Relaxed structures: BaSrZn2SiSn

Films of BaSrZn2SiSn with (11-20) faces were cut to different thicknesses. Each has the bulk's composition, and bare surfaces. The in-plane lattice was held at the bulk's, and all atoms relaxed.

BaSrZn2SiSn (P3m1), relaxed in PBEsol:
{"group": "P3m1", "cell": {"a": 4.454, "c": 9.322}, "sites": [["Ba", "1b", "1/3", "2/3", 0.9999], ["Si", "1a", 0, 0, 0.2472], ["Sn", "1c", "2/3", "1/3", 0.7269], ["Sr", "1b", "1/3", "2/3", 0.4776], ["Zn", "1a", 0, 0, 0.7251], ["Zn", "1c", "2/3", "1/3", 0.2518]]}

The (11-20) surface of BaSrZn2SiSn (P3m1), 4.4 Å film, relaxed in r2SCAN:
12
Lattice="9.5421 0 0 0 7.7692 0 0 0 15.224" pbc="T T F"
Sn 2.552 1.362 6.258
Ba 0.041 3.967 6.32
Sr 4.938 3.958 6.614
Zn 7.285 0.981 6.753
Si 7.208 6.396 6.753
Zn 2.511 6.645 6.829
Zn 2.511 2.76 8.395
Si 7.208 2.511 8.471
Zn 7.285 4.865 8.471
Sr 4.938 0.073 8.61
Ba 0.041 0.082 8.904
Sn 2.552 5.246 8.966

The (11-20) surface of BaSrZn2SiSn (P3m1), 4.4 Å film, relaxed in PBEsol:
12
Lattice="9.3217 0 0 0 7.7138 0 0 0 15.224" pbc="T T F"
Sn 2.486 1.341 6.252
Ba 0.038 3.938 6.366
Sr 4.826 3.931 6.612
Zn 7.108 1.003 6.711
Si 7.045 6.358 6.756
Zn 2.466 6.57 6.811
Zn 2.466 2.713 8.413
Si 7.045 2.501 8.468
Zn 7.108 4.86 8.513
Sr 4.826 0.075 8.612
Ba 0.038 0.081 8.858
Sn 2.486 5.198 8.972

The (11-20) surface of BaSrZn2SiSn (P3m1), 6.7 Å film, relaxed in r2SCAN:
18
Lattice="9.5421 0 0 0 7.7692 0 0 0 17.4481" pbc="T T F"
Sn 2.637 1.567 6.17
Ba 9.511 3.954 6.326
Si 7.168 6.316 6.523
Sr 5.012 3.95 6.577
Zn 2.615 6.789 6.565
Zn 7.127 0.867 6.999
Zn 2.599 2.361 8.724
Si 7.246 2.673 8.724
Sn 2.493 5.036 8.724
Zn 7.255 5.303 8.724
Sr 4.786 7.672 8.724
Ba 0.174 7.761 8.724
Zn 7.127 0.867 10.449
Sr 5.012 3.95 10.871
Si 7.168 6.316 10.925
Zn 2.615 6.789 10.883
Ba 9.511 3.954 11.122
Sn 2.637 1.567 11.278

The (11-20) surface of BaSrZn2SiSn (P3m1), 6.7 Å film, relaxed in PBEsol:
18
Lattice="9.3217 0 0 0 7.7138 0 0 0 17.4481" pbc="T T F"
Sn 2.635 1.527 6.174
Ba 9.282 3.898 6.346
Sr 4.904 3.94 6.586
Si 7.04 6.308 6.554
Zn 2.521 6.685 6.567
Zn 6.901 0.952 6.939
Ba 0.111 0.023 8.724
Zn 2.585 2.316 8.724
Si 7.095 2.687 8.724
Sn 2.394 4.969 8.724
Zn 7.114 5.236 8.724
Sr 4.686 7.573 8.724
Zn 6.901 0.952 10.509
Sr 4.904 3.94 10.862
Si 7.04 6.308 10.894
Zn 2.521 6.685 10.881
Ba 9.282 3.898 11.102
Sn 2.635 1.527 11.274

The (11-20) surface of BaSrZn2SiSn (P3m1), 8.9 Å film, relaxed in r2SCAN:
24
Lattice="9.5421 0 0 0 7.7692 0 0 0 19.6721" pbc="T T F"
Sn 2.662 1.546 6.145
Ba 9.506 3.956 6.329
Sr 5.024 3.943 6.566
Zn 2.694 6.834 6.638
Si 7.139 6.335 6.73
Zn 7.07 0.927 6.977
Zn 2.579 2.459 8.612
Sn 2.519 5.11 8.614
Si 7.223 2.636 8.676
Ba 0.103 7.763 8.698
Zn 7.216 5.182 8.839
Sr 4.879 7.693 8.881
Zn 7.216 1.297 10.833
Sr 4.879 3.808 10.792
Ba 0.103 3.879 10.974
Si 7.223 6.521 10.996
Sn 2.519 1.225 11.058
Zn 2.579 6.343 11.061
Zn 7.07 4.812 12.695
Si 7.139 2.45 12.942
Zn 2.694 2.95 13.034
Sr 5.024 0.059 13.106
Ba 9.506 0.071 13.343
Sn 2.662 5.43 13.527

The (11-20) surface of BaSrZn2SiSn (P3m1), 8.9 Å film, relaxed in PBEsol:
24
Lattice="9.3217 0 0 0 7.7138 0 0 0 19.6721" pbc="T T F"
Sn 2.678 1.521 6.153
Ba 9.28 3.912 6.384
Sr 4.912 3.934 6.596
Zn 2.67 6.755 6.645
Si 6.969 6.301 6.752
Zn 6.82 0.958 6.959
Zn 2.517 2.425 8.618
Sn 2.42 5.061 8.629
Ba 0.08 0.012 8.664
Si 7.084 2.635 8.686
Zn 7.07 5.152 8.858
Sr 4.761 7.62 8.923
Sr 4.761 3.763 10.749
Zn 7.07 1.295 10.814
Sn 2.42 1.204 11.043
Ba 0.08 3.869 11.008
Si 7.084 6.492 10.986
Zn 2.517 6.282 11.054
Zn 6.82 4.815 12.713
Si 6.969 2.444 12.92
Zn 2.67 2.898 13.027
Sr 4.912 0.077 13.076
Ba 9.28 0.055 13.288
Sn 2.678 5.378 13.519
